Orthorhombic Sc3Co4Ge4 from first principles

The starting structure is that of Sc3Cu4Ge4 (Immm), with Cu replaced by Co.

VASP relaxed the atoms and the lattice in PBE, with PBE PAW potentials (Sc_sv, Co, Ge_d), a 520 eV cutoff, Gaussian smearing of 0.1 eV and 7×7×7 k-points along the computed cell's own vectors. The spins are collinear and spin–orbit coupling is left out, so no moment has an orbital part. An atom's moment is the part within a sphere round it, so the atoms' moments needn't add up to the cell's.

Computing times, on virtual CPUs of a shared server
Method | k-points | Work | Runs | Total CPU time
PBE (VASP) | 7×7×7 | 1 cell of 11 atoms, relaxed | 7 | 8.1 h
A total includes any relaxation, mostly from another method's geometry, and further runs for band edges, spin states, other properties or references, whose cells and meshes can differ.

The PBE formation energy is against the pure elements, each relaxed by the same method, and has no fitted corrections. In a test on known compounds, such values lay typically 0.05 eV per atom from measured enthalpies, and over 0.18 in one case of ten. It doesn't show whether the crystal is stable against other compounds.

The crystal is orthorhombic (Immm). Its 11-atom cell in extended XYZ format, in Å:
11
Lattice="-3.8693 0 0 0 6.6606 0 1.9346 -3.3303 -6.4195" pbc="T T T"
Sc 0 3.33 0
Sc 0 0 -1.637
Sc -1.935 3.33 -4.782
Co 0 -1.293 -4.156
Co 0 1.293 -4.156
Co -1.935 2.037 -2.264
Co -1.935 4.624 -2.264
Ge 0 3.33 -2.817
Ge -1.935 0 -3.602
Ge -1.935 5.362 0
Ge -1.935 1.298 0

Spin moments in μB, in the same order of atoms:
PBE: 0.00 0.00 0.00 0.00 0.00 0.00 0.00 0.00 0.00 0.00 0.00

Net spin moment of the 11-atom cell: PBE gives 0.00 μB
Formation energy: PBE gives −0.617 eV/atom
Volume: PBE gives 15.04 Å³ per atom

In PBE the state given has no atom with a moment of 0.1 μB or more, and no gap or one of under 0.1 eV. Its spins started with sizes of 2.5 μB on Co. The crystal was first relaxed from a start with parallel spins, and two other patterns of signs were then tried at that geometry. Both ended with much the same moments as the first. An order that wasn't tried may lie lower. The relaxation kept the symmetry of the atoms and their starting spins. Any distortions of under 0.02 Å were then averaged out.